Computed properties of Ga6AlPSb6 (Imm2)

This crystal was modelled from Ga6AlAsSb6 (Imm2; itself made from GaSb by substitution) by replacing As by P.

Method
Our DFT code relaxed the cell in r2SCAN, with our DFT code's soft PAW datasets, plane waves to 500 eV, Gaussian smearing of 0.1 eV. A copy was also relaxed with the hybrid HSE06 (our DFT code).

Computing times, on virtual CPUs of a shared Intel Xeon server
Method | k-points | One run
r2SCAN (our DFT code) | 7×7×7 | 4.4 min on 4 CPUs
r2SCAN (VASP) | 7×7×7 | not given
r2SCAN+D3(BJ)-ATM (our DFT code) | 7×7×7 | 3 min on 2 CPUs
HSE06 (our DFT code) | 7×7×7 | 3 min on 16 CPUs
HISS (our DFT code) | 7×7×7 | 2.9 min on 16 CPUs
One run is the wall time to compute the 14-atom cell from scratch, at fixed geometry with those k-points, plus any analysis of its bands, orbitals and charges, which differs between methods.

Spin-orbit coupling is left out of the properties listed below, though the crystal holds Sb. The formation energy's elemental references include orthorhombic P.

Structure
The crystal is orthorhombic (Imm2). Its primitive cell in POSCAR format:
Ga6AlPSb6
1.0
-4.2691 0 0
0 0 -6.027
2.1345 -14.9582 -3.0135
Al Ga P Sb
1 6 1 6
Direct
0 0.9566 0
0.2879 0.7184 0.5758
0.8584 0.1493 0.7169
0.4359 0.572 0.8718
0.5641 0.4438 0.1282
0.1416 0.8662 0.2831
0.7121 0.2942 0.4242
0.5 0.7465 0
0.7854 0.4671 0.5708
0.3613 0.8901 0.7226
0.9324 0.3151 0.8649
0.0676 0.18 0.1351
0.6387 0.6127 0.2774
0.2146 0.0379 0.4292

Properties
Band gap (eV): r2SCAN gives 0.63, HSE06 gives 0.91
Formation energy (eV/atom): r2SCAN gives −0.268, HSE06 gives −0.280
Volume per atom (Å³): r2SCAN gives 27.49, HSE06 gives 27.56
Harmonic-mean electron mass (m_e): r2SCAN gives 0.052, HSE06 gives 0.064

In r2SCAN the gap is nearly direct; the valence edge is mainly Sb p and Ga p; the conduction edge is mainly Ga s and Sb s. GAM typically makes a semiconductor's gap 0.7 eV too narrow. GAM in the program VASP disagrees on the band gap, giving 0.00 eV. Local-orbital LDA in the program CP2K disagrees on the band gap, giving 0.07 eV.

Stability
At 0 K, the machine-learned potential PET-OMAD-S finds no imaginary vibration in a supercell of 56 atoms.